Relaxed structures: Ce3Ni2O6

In Ce3Ni2O6, every Ce atom was replaced by Y or Gd. Each began in the structure of Ce3Ni2O6, and the atoms and the lattice relaxed within its symmetry.

Y3Ni2O6 (I4/mmm), unstable to distortion according to a learned potential, relaxed in r2SCAN:
{"group": "I4/mmm", "cell": {"a": 3.811, "c": 17.975}, "sites": [["Ni", "4e", 0, 0, 0.4186], ["O", "4d", 0, 0.5, 0.25], ["O", "8g", 0, 0.5, 0.0839], ["Y", "2a", 0, 0, 0], ["Y", "4e", 0, 0, 0.1864]]}
